Relaxed structures from a DFT study of interstitial Mo in HfO2 (P21/c)

They can include metastable forms and reference structures, such as a clean host or a free molecule. Learned potentials proposed many of the starting structures, and made any amorphous part.

A periodic cell (Hf24MoO48, charge +5, net moment 1 μB), relaxed in DD-RSH-CAM:
73
Lattice="5.9776 -5.1817 -5.2301 5.9776 5.1817 -5.2301 3.3847 0 10.4407" pbc="T T T"
Hf 10.483 -0.198 -6.868
O 8.532 0.862 -6.934
O 9.015 -1.624 -6
Mo 7.84 -0.25 -5.545
O 10.872 1.207 -5.375
O 11.314 -1.309 -5.145
O 6.19 3.835 -5.119
O 6.344 -1.346 -4.976
O 8.111 1.431 -4.574
O 8.115 -3.546 -4.516
Hf 9.812 -2.496 -4.102
Hf 9.813 2.748 -4.144
O 8.504 -0.826 -3.717
Hf 11.956 0.179 -3.716
Hf 6.623 0.215 -3.313
O 5.358 -3.87 -2.757
O 10.383 1.289 -2.738
O 5.195 1.403 -2.625
O 10.787 -1.357 -2.511
O 5.875 3.822 -2.535
O 5.703 -1.341 -2.419
O 7.634 -4.344 -1.874
O 12.69 0.885 -1.858
O 2.481 0.85 -1.844
O 7.636 0.881 -1.771
Hf 14.34 -0.221 -1.559
Hf 9.382 -0.173 -1.484
Hf 4.123 -0.245 -1.44
Hf 6.462 -2.84 -1.117
Hf 6.457 2.403 -0.996
O 8.166 -1.736 -0.924
O 2.985 -1.749 -0.754
O 8.156 3.461 -0.772
O 4.865 1.23 -0.068
O 10.016 1.233 -0.122
O 5.33 -1.311 0.13
O 10.439 -1.281 0.182
O 7.158 -3.513 0.727
O 7.2 1.678 0.806
O 12.292 1.68 0.831
Hf 8.826 -2.479 0.945
Hf 8.889 2.814 1.083
Hf 0.984 0.155 1.495
Hf 6.021 0.163 1.502
Hf 11.096 0.203 1.501
O 2.618 -0.995 1.814
O 7.848 -0.906 1.808
O 7.663 4.276 1.824
O 12.853 -0.873 1.859
O 9.557 -3.743 2.45
O 4.465 1.277 2.496
O 9.63 1.393 2.49
O 4.953 -1.375 2.716
O 9.982 3.939 2.699
O 10.281 -1.068 3.158
O 6.742 0.882 3.368
Hf 3.366 -0.264 3.686
Hf 8.346 -0.206 3.662
Hf 10.606 -2.999 4.097
Hf 5.571 -2.797 4.137
Hf 5.552 2.353 4.128
Hf 10.599 2.546 4.079
O 7.258 3.46 4.444
O 7.344 -1.747 4.467
O 9.122 -3.99 5.089
O 9.32 1.049 5.092
O 4.013 1.229 5.08
O 4.5 -1.286 5.33
O 6.346 1.667 5.969
Hf 7.962 -2.423 6.331
Hf 7.955 2.835 6.317
Hf 5.149 0.193 6.7
O 6.854 -0.898 7.066

A periodic cell (Hf24MoO48, charge +4, net moment 2 μB), relaxed in DD-RSH-CAM:
73
Lattice="5.9776 -5.1817 -5.2301 5.9776 5.1817 -5.2301 3.3847 0 10.4407" pbc="T T T"
O 8.577 0.898 -7.002
Hf 10.42 -0.202 -6.833
Hf 7.243 -2.989 -6.321
O 9.013 -1.685 -6.057
Mo 7.799 -0.221 -5.594
O 10.884 1.222 -5.368
O 11.313 -1.296 -5.132
O 6.196 3.828 -5.11
O 6.311 -1.402 -4.947
O 8.121 1.478 -4.553
O 8.113 -3.566 -4.5
Hf 9.785 -2.465 -4.124
Hf 9.793 2.747 -4.14
O 8.497 -0.831 -3.688
Hf 11.961 0.185 -3.716
Hf 6.653 0.193 -3.343
O 5.358 -3.871 -2.746
O 10.394 1.295 -2.735
O 5.21 1.39 -2.64
O 10.798 -1.354 -2.512
O 5.85 3.828 -2.517
O 5.707 -1.336 -2.402
O 7.637 -4.337 -1.863
O 12.698 0.877 -1.855
O 2.477 0.834 -1.84
O 7.623 0.877 -1.765
Hf 14.354 -0.226 -1.555
Hf 9.374 -0.18 -1.503
Hf 4.133 -0.237 -1.44
Hf 6.458 -2.843 -1.107
Hf 6.445 2.406 -1.003
O 8.167 -1.735 -0.911
O 2.993 -1.731 -0.752
O 8.152 3.46 -0.773
O 4.866 1.237 -0.076
O 10.003 1.23 -0.127
O 5.333 -1.302 0.14
O 10.444 -1.28 0.171
O 7.174 -3.509 0.739
O 7.193 1.686 0.811
O 12.297 1.683 0.8
Hf 8.839 -2.467 0.959
Hf 8.887 2.811 1.085
Hf 0.963 0.152 1.511
Hf 6.011 0.173 1.506
Hf 11.108 0.217 1.492
O 2.608 -0.991 1.829
O 7.837 -0.904 1.809
O 12.856 -0.868 1.829
O 7.673 4.281 1.819
O 9.563 -3.743 2.46
O 4.458 1.292 2.489
O 9.628 1.393 2.491
O 4.948 -1.366 2.724
O 9.99 3.933 2.704
O 10.271 -1.079 3.128
O 6.741 0.875 3.378
Hf 3.363 -0.259 3.687
Hf 8.345 -0.225 3.672
Hf 5.568 -2.806 4.135
Hf 5.551 2.355 4.124
Hf 10.621 2.538 4.088
O 7.27 3.446 4.434
O 7.328 -1.753 4.456
O 9.123 -4.014 5.096
O 9.333 1.041 5.079
O 4.016 1.23 5.084
O 4.495 -1.287 5.334
O 6.348 1.669 5.973
Hf 7.987 -2.423 6.33
Hf 7.962 2.835 6.322
Hf 5.153 0.192 6.708
O 6.86 -0.9 7.059

A periodic cell (Hf24MoO48, charge +3, net moment 1 μB), relaxed in DD-RSH-CAM:
73
Lattice="5.9776 -5.1817 -5.2301 5.9776 5.1817 -5.2301 3.3847 0 10.4407" pbc="T T T"
O 8.598 0.964 -7.038
Hf 10.373 -0.212 -6.829
Hf 7.263 -2.974 -6.311
Hf 7.264 2.499 -6.343
O 9.043 -1.735 -6.059
Mo 7.791 -0.206 -5.593
O 10.88 1.224 -5.37
O 11.321 -1.294 -5.123
O 6.197 3.832 -5.106
O 6.271 -1.41 -4.979
O 8.1 -3.559 -4.481
O 8.115 1.534 -4.528
Hf 9.779 -2.452 -4.131
Hf 9.787 2.757 -4.145
O 8.504 -0.834 -3.664
Hf 11.962 0.185 -3.717
Hf 6.681 0.194 -3.415
O 5.355 -3.878 -2.749
O 10.398 1.296 -2.737
O 5.208 1.391 -2.643
O 10.806 -1.353 -2.508
O 5.84 3.83 -2.512
O 5.709 -1.346 -2.417
O 7.635 -4.338 -1.854
O 12.706 0.874 -1.856
O 2.48 0.827 -1.837
O 7.614 0.871 -1.762
Hf 4.158 -0.231 -1.455
Hf 9.354 -0.182 -1.515
Hf 14.368 -0.235 -1.548
Hf 6.449 -2.843 -1.113
Hf 6.439 2.393 -1.017
O 8.167 -1.744 -0.904
O 8.149 3.455 -0.775
O 2.996 -1.696 -0.74
O 4.87 1.232 -0.071
O 9.997 1.227 -0.13
O 5.347 -1.3 0.139
O 10.442 -1.281 0.171
O 7.174 -3.508 0.742
O 7.19 1.688 0.814
O 12.3 1.676 0.781
Hf 8.842 -2.463 0.967
Hf 8.886 2.807 1.086
Hf 0.948 0.149 1.514
Hf 6.016 0.175 1.514
Hf 11.111 0.221 1.5
O 2.607 -0.98 1.838
O 7.837 -0.906 1.816
O 12.851 -0.875 1.821
O 7.68 4.284 1.817
O 9.569 -3.744 2.464
O 4.461 1.294 2.492
O 9.611 1.382 2.49
O 4.945 -1.364 2.725
O 9.993 3.917 2.708
O 10.279 -1.085 3.11
O 6.747 0.87 3.385
Hf 3.359 -0.26 3.689
Hf 8.369 -0.23 3.688
Hf 5.568 -2.813 4.133
Hf 5.554 2.353 4.128
O 7.27 3.444 4.431
O 7.311 -1.748 4.451
O 9.125 -4.019 5.095
O 9.295 1.069 5.102
O 4.014 1.228 5.087
O 4.491 -1.289 5.336
O 6.343 1.669 5.978
Hf 7.995 -2.421 6.329
Hf 7.977 2.819 6.324
Hf 5.152 0.189 6.718
O 6.852 -0.908 7.057

A periodic cell (Hf24MoO48, charge +2, net moment 2 μB), relaxed in DD-RSH-CAM:
73
Lattice="5.9776 -5.1817 -5.2301 5.9776 5.1817 -5.2301 3.3847 0 10.4407" pbc="T T T"
O 8.44 0.83 -7.036
Hf 10.131 -0.23 -6.715
Hf 7.305 2.362 -6.367
Hf 7.242 -2.703 -6.328
O 8.99 -1.741 -6.005
O 10.867 1.216 -5.303
O 6.221 -1.218 -5.167
O 6.461 4.035 -5.159
O 11.316 -1.306 -5.116
O 8.097 1.739 -4.465
O 7.974 -3.4 -4.34
Hf 9.783 -2.364 -4.103
Hf 9.846 2.702 -4.142
Hf 6.956 0.227 -3.754
Hf 12.018 0.179 -3.697
Hf 6.686 -4.948 -3.494
O 8.647 -0.831 -3.434
O 5.372 1.337 -2.756
O 10.452 1.316 -2.719
O 5.212 -3.804 -2.648
O 5.899 -1.38 -2.593
O 10.922 -1.343 -2.497
O 5.738 3.845 -2.484
O 7.592 -4.345 -1.754
O 2.543 0.897 -1.842
O 7.611 0.853 -1.821
O 12.745 0.85 -1.82
Hf 4.426 -0.235 -1.748
Hf 14.48 -0.18 -1.562
Hf 9.34 -0.214 -1.521
Hf 6.471 2.386 -1.082
Hf 6.456 -2.795 -1.046
O 3.135 -1.781 -0.899
O 8.187 -1.743 -0.813
O 8.15 3.44 -0.835
O 4.642 1.141 -0.078
O 9.986 1.257 -0.129
Mo 2.566 0 -0.003
O 5.399 -1.29 0.074
O 10.486 -1.258 0.1
O 7.191 -3.46 0.82
O 7.102 1.723 0.769
O 12.285 1.74 0.783
Hf 8.9 -2.37 1.074
Hf 8.895 2.785 1.061
Hf 5.992 0.178 1.532
Hf 11.132 0.212 1.491
O 2.59 -0.899 1.833
O 7.727 -0.852 1.79
O 12.862 -0.855 1.792
O 7.754 4.3 1.801
O 9.585 -3.84 2.499
O 4.426 1.327 2.523
O 9.55 1.341 2.467
O 4.909 -1.343 2.702
O 10.02 -1.318 2.69
O 10.068 3.854 2.679
O 6.741 0.88 3.399
Hf 3.38 -0.205 3.72
Hf 8.453 -0.181 3.667
Hf 5.595 -2.814 4.127
Hf 5.6 2.395 4.14
O 7.304 -1.724 4.38
O 7.391 3.458 4.431
O 9.096 -3.893 5.127
O 4.049 1.258 5.119
O 9.156 1.303 5.086
O 4.468 -1.26 5.312
O 6.345 1.739 6.035
Hf 8.038 -2.388 6.247
Hf 8.025 2.794 6.281
Hf 5.138 0.204 6.712
O 6.902 -0.839 6.954

A periodic cell (Hf24MoO48, charge +1, net moment 1 μB), relaxed in DD-RSH-CAM:
73
Lattice="5.9776 -5.1817 -5.2301 5.9776 5.1817 -5.2301 3.3847 0 10.4407" pbc="T T T"
O 8.538 0.945 -7.136
Hf 10.266 -0.194 -6.938
Hf 7.31 -2.795 -6.324
Hf 7.315 2.359 -6.346
O 8.922 -1.52 -5.9
O 10.868 1.344 -5.483
O 6.166 -1.291 -5.103
O 11.228 -1.196 -5.102
O 6.223 3.897 -5.134
O 8.103 -3.586 -4.542
Mo 9.527 0.089 -4.486
O 8.072 1.66 -4.391
Hf 9.77 -2.533 -4.134
Hf 6.8 0.141 -3.669
Hf 12.107 0.203 -3.696
O 8.387 -1.166 -3.253
O 10.391 1.285 -2.878
O 5.359 -3.876 -2.825
O 5.296 1.304 -2.741
O 5.722 -1.352 -2.487
O 10.86 -1.366 -2.488
O 5.819 3.8 -2.548
O 7.651 -4.274 -1.874
O 2.547 0.958 -1.883
O 7.623 0.859 -1.84
O 12.742 0.867 -1.842
Hf 9.316 -0.282 -1.498
Hf 4.191 -0.208 -1.538
Hf 14.477 -0.237 -1.534
Hf 6.477 -2.802 -1.124
Hf 6.468 2.346 -1.116
O 2.994 -1.663 -0.756
O 8.128 3.485 -0.784
O 8.127 -1.685 -0.716
O 9.995 1.236 -0.167
O 4.889 1.276 -0.138
O 10.459 -1.284 0.111
O 5.352 -1.215 0.106
O 12.303 1.67 0.734
O 7.215 -3.491 0.753
O 7.2 1.696 0.761
Hf 8.916 -2.398 1.095
Hf 3.819 -2.276 1.07
Hf 8.919 2.777 1.064
Hf 0.923 0.187 1.475
Hf 6.062 0.198 1.521
Hf 11.114 0.197 1.492
O 12.804 -0.955 1.775
O 2.609 -0.893 1.846
O 7.724 -0.916 1.839
O 7.755 4.249 1.833
O 9.567 -3.874 2.478
O 4.484 1.269 2.508
O 9.568 1.309 2.466
O 4.919 -1.362 2.721
O 10.035 -1.337 2.721
O 10.053 3.826 2.717
O 6.792 0.882 3.377
Hf 3.354 -0.224 3.707
Hf 8.469 -0.23 3.692
Hf 5.591 -2.817 4.12
Hf 5.595 2.355 4.125
O 7.262 -1.715 4.423
O 7.297 3.459 4.414
O 9.146 -3.932 5.058
O 4.021 1.247 5.101
O 9.159 1.238 5.081
O 4.483 -1.283 5.325
O 6.352 1.659 5.962
Hf 8.004 -2.397 6.284
Hf 8.046 2.758 6.26
Hf 5.149 0.206 6.728
O 6.827 -0.917 7.048

A periodic cell (Hf24MoO48), relaxed in DD-RSH-CAM:
73
Lattice="5.9776 -5.1817 -5.2301 5.9776 5.1817 -5.2301 3.3847 0 10.4407" pbc="T T T"
O 8.521 0.978 -7.198
Hf 10.226 -0.163 -6.921
Hf 7.316 -2.795 -6.319
Hf 7.317 2.359 -6.344
O 8.914 -1.519 -5.914
O 10.853 1.364 -5.495
O 6.166 -1.295 -5.11
O 11.226 -1.199 -5.107
O 6.229 3.906 -5.128
O 8.111 -3.58 -4.54
Mo 9.509 0.106 -4.481
O 8.046 1.712 -4.403
Hf 9.79 -2.499 -4.115
Hf 6.842 0.137 -3.673
Hf 12.056 0.168 -3.664
O 8.372 -1.213 -3.244
O 5.36 -3.866 -2.83
O 10.407 1.337 -2.848
O 5.305 1.31 -2.735
O 5.719 -1.351 -2.487
O 5.805 3.815 -2.538
O 10.964 -1.425 -2.431
O 7.65 -4.276 -1.869
O 2.545 0.951 -1.878
O 7.631 0.854 -1.838
O 12.742 0.852 -1.82
Hf 9.349 -0.294 -1.582
Hf 4.203 -0.206 -1.539
Hf 14.472 -0.242 -1.534
Hf 6.478 -2.8 -1.117
Hf 6.461 2.348 -1.123
O 2.997 -1.655 -0.766
O 8.131 3.477 -0.793
O 8.135 -1.69 -0.722
O 9.995 1.226 -0.176
O 4.888 1.279 -0.138
O 10.46 -1.3 0.107
O 5.354 -1.209 0.105
O 12.304 1.674 0.718
O 7.192 -3.503 0.766
O 7.191 1.701 0.76
Hf 8.898 -2.398 1.084
Hf 3.815 -2.284 1.065
Hf 8.912 2.772 1.06
Hf 0.923 0.198 1.479
Hf 6.053 0.201 1.522
Hf 11.101 0.197 1.463
O 2.607 -0.887 1.847
O 7.717 -0.918 1.836
O 12.798 -0.948 1.766
O 7.757 4.241 1.835
O 9.566 -3.874 2.48
O 4.479 1.264 2.516
O 9.549 1.305 2.454
O 4.923 -1.341 2.721
O 10.033 -1.337 2.714
O 10.055 3.827 2.717
O 6.795 0.87 3.38
Hf 3.354 -0.224 3.704
Hf 8.476 -0.234 3.69
Hf 5.582 -2.822 4.109
Hf 5.608 2.332 4.152
O 7.262 -1.716 4.415
O 7.319 3.44 4.426
O 9.148 -3.931 5.057
O 4.022 1.232 5.113
O 9.158 1.234 5.074
O 4.482 -1.289 5.324
O 6.365 1.651 5.993
Hf 8.003 -2.393 6.28
Hf 8.058 2.768 6.278
Hf 5.143 0.201 6.737
O 6.825 -0.918 7.046

A periodic cell (Hf24MoO48, charge +4), relaxed in DD-RSH-CAM:
73
Lattice="5.9776 -5.1817 -5.2301 5.9776 5.1817 -5.2301 3.3847 0 10.4407" pbc="T T T"
O 8.55 0.911 -6.96
Hf 10.452 -0.211 -6.863
O 9.025 -1.654 -5.989
Mo 7.806 -0.233 -5.549
O 10.868 1.208 -5.375
O 11.32 -1.304 -5.14
O 6.193 3.835 -5.116
O 6.3 -1.37 -5.002
O 8.109 1.496 -4.56
O 8.107 -3.548 -4.501
Hf 9.797 2.755 -4.152
Hf 9.799 -2.476 -4.109
O 8.504 -0.826 -3.685
Hf 11.959 0.18 -3.716
Hf 6.667 0.203 -3.381
O 5.352 -3.877 -2.758
O 10.388 1.293 -2.74
O 5.204 1.399 -2.628
O 10.796 -1.356 -2.509
O 5.868 3.822 -2.53
O 5.704 -1.349 -2.426
O 7.631 -4.342 -1.868
O 12.696 0.882 -1.858
O 2.49 0.852 -1.847
O 7.628 0.875 -1.76
Hf 14.35 -0.23 -1.552
Hf 4.149 -0.234 -1.455
Hf 9.364 -0.175 -1.498
Hf 6.454 -2.839 -1.121
Hf 6.454 2.39 -1.008
O 8.168 -1.746 -0.915
O 2.988 -1.708 -0.751
O 8.155 3.457 -0.773
O 4.868 1.231 -0.065
O 10.01 1.229 -0.124
O 5.341 -1.308 0.13
O 10.439 -1.28 0.183
O 7.16 -3.511 0.731
O 7.196 1.681 0.811
O 12.298 1.676 0.814
Hf 8.831 -2.474 0.955
Hf 8.887 2.809 1.084
Hf 0.971 0.153 1.498
Hf 6.018 0.166 1.509
Hf 11.108 0.207 1.512
O 2.614 -0.987 1.824
O 7.842 -0.908 1.812
O 7.67 4.278 1.822
O 12.855 -0.885 1.85
O 9.563 -3.746 2.455
O 4.463 1.281 2.498
O 9.619 1.388 2.491
O 4.949 -1.371 2.719
O 9.986 3.931 2.703
O 10.282 -1.077 3.137
O 6.746 0.877 3.375
Hf 3.362 -0.263 3.687
Hf 8.361 -0.215 3.675
Hf 10.624 -2.99 4.105
Hf 5.569 -2.804 4.136
Hf 5.553 2.352 4.131
Hf 10.628 2.522 4.084
O 7.262 3.453 4.44
O 7.323 -1.742 4.461
O 9.126 -4 5.087
O 9.292 1.065 5.111
O 4.012 1.227 5.084
O 4.495 -1.288 5.332
O 6.345 1.665 5.971
Hf 7.976 -2.417 6.327
Hf 7.973 2.814 6.318
Hf 5.149 0.191 6.708
O 6.848 -0.905 7.06

A periodic cell (Hf24MoO48, charge +2), relaxed in DD-RSH-CAM:
73
Lattice="5.9776 -5.1817 -5.2301 5.9776 5.1817 -5.2301 3.3847 0 10.4407" pbc="T T T"
O 8.555 0.945 -7.16
Hf 10.247 -0.201 -6.919
Hf 7.326 2.342 -6.36
Hf 7.294 -2.796 -6.323
O 8.92 -1.484 -5.826
O 10.871 1.301 -5.42
O 6.155 -1.29 -5.11
O 11.261 -1.193 -5.147
O 6.218 3.878 -5.128
O 8.09 -3.616 -4.552
O 8.212 1.458 -4.471
Mo 9.665 -0.02 -4.307
Hf 9.747 -2.596 -4.16
Hf 6.737 0.145 -3.673
Hf 12.192 0.237 -3.702
O 8.321 -1.142 -3.251
O 5.34 -3.88 -2.798
O 10.431 1.338 -2.847
O 10.712 -1.218 -2.698
O 5.271 1.307 -2.745
O 5.797 3.808 -2.553
O 5.71 -1.347 -2.486
O 7.658 -4.258 -1.887
O 7.613 0.92 -1.881
O 12.777 0.885 -1.855
O 2.554 0.982 -1.893
Hf 4.171 -0.216 -1.536
Hf 9.254 -0.241 -1.486
Hf 6.475 -2.798 -1.124
Hf 6.455 2.378 -1.101
O 8.117 3.506 -0.765
O 2.982 -1.669 -0.732
O 8.1 -1.653 -0.705
O 9.984 1.242 -0.156
O 4.885 1.263 -0.131
O 10.472 -1.283 0.053
O 5.347 -1.233 0.111
O 7.255 -3.473 0.726
O 12.306 1.654 0.716
O 7.205 1.689 0.75
Hf 8.94 -2.387 1.085
Hf 3.835 -2.273 1.081
Hf 8.929 2.765 1.065
Hf 0.901 0.172 1.492
Hf 6.077 0.195 1.528
Hf 11.118 0.194 1.482
O 12.785 -0.982 1.806
O 7.734 -0.918 1.845
O 7.773 4.237 1.849
O 2.58 -0.938 1.862
O 9.57 -3.873 2.484
O 4.503 1.301 2.525
O 9.58 1.302 2.473
O 4.918 -1.33 2.721
O 10.048 -1.338 2.709
O 10.067 3.819 2.723
O 6.81 0.901 3.369
Hf 3.349 -0.227 3.714
Hf 8.468 -0.233 3.69
Hf 8.516 4.94 3.708
Hf 5.589 -2.815 4.113
Hf 5.596 2.351 4.132
O 7.253 -1.707 4.426
O 7.264 3.487 4.416
O 9.145 -3.934 5.069
O 9.181 1.248 5.098
O 4.018 1.251 5.101
O 4.481 -1.284 5.324
O 6.348 1.644 5.919
Hf 7.989 -2.406 6.282
Hf 8.03 2.764 6.259
Hf 5.142 0.199 6.727
O 6.815 -0.926 7.058

A periodic cell (Hf24MoO48, charge +2, net moment 2 μB), relaxed in HSE06:
73
Lattice="5.9776 -5.1817 -5.2301 5.9776 5.1817 -5.2301 3.3847 0 10.4407" pbc="T T T"
O 8.505 0.901 -7.073
Hf 10.392 -0.236 -6.976
Hf 7.282 -2.819 -6.364
O 9.1 -1.785 -6.14
O 10.602 1.147 -5.307
O 11.365 -1.285 -5.156
O 6.452 -1.143 -5.159
Mo 8.523 0.001 -5.231
O 6.211 3.967 -5.166
O 8.071 -3.429 -4.45
O 7.95 1.787 -4.324
Hf 9.828 -2.473 -4.137
Hf 9.768 2.821 -4.1
Hf 11.948 0.183 -3.695
Hf 6.659 0.237 -3.489
O 8.545 -0.9 -3.389
O 5.348 -3.839 -2.752
O 10.376 1.329 -2.701
O 5.181 1.384 -2.64
O 5.892 3.798 -2.593
O 5.724 -1.341 -2.482
O 10.876 -1.342 -2.527
O 7.584 -4.341 -1.803
O 2.436 0.821 -1.789
O 12.691 0.869 -1.812
O 7.566 0.827 -1.735
Hf 14.415 -0.181 -1.559
Hf 4.138 -0.231 -1.482
Hf 9.339 -0.208 -1.505
Hf 6.447 -2.798 -1.078
Hf 6.435 2.386 -1.045
O 3.001 -1.752 -0.783
O 8.138 -1.751 -0.84
O 8.177 3.428 -0.824
O 4.862 1.216 -0.068
O 9.998 1.258 -0.105
O 5.328 -1.3 0.116
O 10.436 -1.257 0.082
O 7.077 -3.447 0.788
O 7.164 1.736 0.838
O 12.295 1.753 0.818
Hf 8.877 -2.395 1.065
Hf 8.884 2.816 1.077
Hf 0.956 0.233 1.479
Hf 6.019 0.183 1.537
Hf 11.095 0.208 1.482
O 12.868 -0.825 1.712
O 7.743 -0.867 1.79
O 2.659 -0.819 1.786
O 7.716 4.344 1.779
O 9.522 -3.838 2.475
O 4.447 1.318 2.519
O 9.558 1.344 2.505
O 4.935 -1.342 2.733
O 10.059 -1.328 2.677
O 10.011 3.865 2.689
O 6.741 0.84 3.429
Hf 3.346 -0.214 3.714
Hf 8.487 -0.181 3.672
Hf 5.58 -2.786 4.142
Hf 5.572 2.367 4.13
Hf 10.607 2.475 4.114
O 7.381 -1.734 4.42
O 7.293 3.447 4.369
O 9.129 -3.879 5.092
O 3.981 1.257 5.109
O 9.069 1.287 5.134
O 4.498 -1.255 5.329
O 6.28 1.756 6.032
Hf 8.007 -2.384 6.286
Hf 8.022 2.798 6.252
Hf 5.133 0.216 6.724
O 6.873 -0.839 7.01

A periodic cell (Hf24MoO48, charge +2, net moment 2 μB), relaxed in DD-RSH-CAM:
73
Lattice="5.9776 -5.1817 -5.2301 5.9776 5.1817 -5.2301 3.3847 0 10.4407" pbc="T T T"
O 8.501 0.899 -7.069
Hf 10.383 -0.234 -6.973
Hf 7.286 -2.818 -6.363
O 9.095 -1.781 -6.127
O 10.607 1.146 -5.308
O 11.358 -1.289 -5.153
O 6.449 -1.141 -5.158
Mo 8.525 0 -5.233
O 6.202 3.966 -5.164
O 8.079 -3.441 -4.462
O 7.956 1.781 -4.338
Hf 9.827 -2.478 -4.139
Hf 9.763 2.82 -4.1
Hf 11.951 0.18 -3.694
Hf 6.665 0.235 -3.489
O 8.548 -0.897 -3.395
O 5.353 -3.845 -2.752
O 10.385 1.328 -2.706
O 5.192 1.381 -2.644
O 5.879 3.804 -2.588
O 5.719 -1.337 -2.48
O 10.868 -1.342 -2.525
O 7.592 -4.327 -1.818
O 2.443 0.83 -1.802
O 7.574 0.839 -1.75
O 12.7 0.881 -1.827
Hf 14.412 -0.179 -1.56
Hf 4.135 -0.227 -1.482
Hf 9.338 -0.205 -1.507
Hf 6.45 -2.795 -1.077
Hf 6.437 2.388 -1.042
O 2.994 -1.739 -0.772
O 8.131 -1.739 -0.831
O 8.168 3.441 -0.81
O 4.87 1.218 -0.069
O 10.008 1.259 -0.108
O 5.319 -1.304 0.118
O 10.427 -1.258 0.085
O 7.085 -3.458 0.773
O 7.172 1.724 0.824
O 12.303 1.741 0.809
Hf 8.875 -2.395 1.064
Hf 8.881 2.813 1.077
Hf 0.96 0.23 1.478
Hf 6.022 0.18 1.537
Hf 11.095 0.205 1.485
O 12.861 -0.836 1.727
O 7.735 -0.88 1.805
O 2.65 -0.83 1.8
O 7.708 4.331 1.794
O 9.531 -3.839 2.471
O 4.455 1.317 2.514
O 9.566 1.343 2.502
O 4.925 -1.342 2.737
O 10.049 -1.327 2.681
O 10.001 3.866 2.693
O 6.749 0.851 3.414
Hf 3.344 -0.212 3.713
Hf 8.484 -0.178 3.672
Hf 5.581 -2.785 4.143
Hf 5.576 2.37 4.13
Hf 10.608 2.48 4.116
O 7.373 -1.723 4.436
O 7.285 3.46 4.384
O 9.137 -3.876 5.09
O 3.99 1.258 5.104
O 9.077 1.29 5.13
O 4.49 -1.257 5.333
O 6.288 1.743 6.017
Hf 8.005 -2.387 6.286
Hf 8.02 2.795 6.25
Hf 5.135 0.214 6.725
O 6.864 -0.853 7.025

A periodic cell (Hf24MoO48, charge +5, atomic moments summing to 0.9 μB), relaxed in r2SCAN:
73
Lattice="5.9776 -5.1817 -5.2301 5.9776 5.1817 -5.2301 3.3847 0 10.4407" pbc="T T T"
O 8.464 0.981 -7.036
Hf 10.107 -0.161 -6.731
Hf 7.25 2.426 -6.324
O 8.961 -1.653 -5.973
O 10.865 1.337 -5.348
O 6.236 -1.226 -5.169
O 11.341 -1.189 -5.115
O 6.213 3.979 -5.092
O 8.037 -3.539 -4.451
O 8.099 1.757 -4.468
Hf 9.853 -2.183 -4.125
Hf 9.858 2.633 -4.104
Hf 6.967 0.249 -3.796
Hf 12.088 0.224 -3.695
Hf 6.578 -4.978 -3.592
O 8.617 -0.841 -3.41
O 5.381 1.347 -2.819
O 5.2 -3.815 -2.702
O 10.46 1.241 -2.723
O 5.907 -1.403 -2.611
O 10.909 -1.444 -2.48
O 5.739 3.868 -2.476
O 7.592 -4.316 -1.867
Hf 4.472 -0.215 -1.922
O 7.617 0.885 -1.845
O 12.781 0.892 -1.831
Hf 9.332 -0.2 -1.498
Hf 14.478 -0.182 -1.542
O 2.565 0.822 -1.535
Hf 6.513 -2.834 -1.105
Hf 6.515 2.419 -1.121
O 8.167 3.494 -0.864
O 8.138 -1.681 -0.783
O 2.993 -1.468 -0.691
O 4.756 1.356 -0.259
O 9.964 1.284 -0.126
O 10.475 -1.225 0.122
O 5.182 -1.06 0.108
Mo 3.244 0.241 0.299
O 7.206 -3.445 0.779
O 12.287 1.737 0.763
O 7.135 1.76 0.755
Hf 8.926 -2.349 1.072
Hf 8.912 2.804 1.068
Hf 6.128 0.216 1.544
Hf 11.106 0.268 1.517
O 2.548 -0.875 1.71
O 7.742 -0.869 1.816
O 12.827 -0.824 1.828
O 7.771 4.309 1.817
O 4.194 1.08 2.071
O 9.647 -3.821 2.482
O 9.51 1.377 2.488
O 4.856 -1.394 2.712
O 10.021 -1.277 2.705
O 10.084 3.89 2.712
O 6.626 0.894 3.412
Hf 3.383 -0.206 3.708
Hf 8.456 -0.167 3.7
Hf 5.584 -2.817 4.121
Hf 10.633 -2.686 4.075
Hf 5.648 2.472 4.257
O 7.283 -1.69 4.38
O 7.327 3.5 4.458
O 4.027 1.281 5.026
O 9.124 -3.875 5.116
O 9.131 1.308 5.074
O 4.476 -1.229 5.325
O 6.304 1.75 6.142
Hf 8.019 -2.399 6.198
Hf 8.015 2.846 6.319
Hf 5.092 0.182 6.693
O 6.85 -0.867 6.959
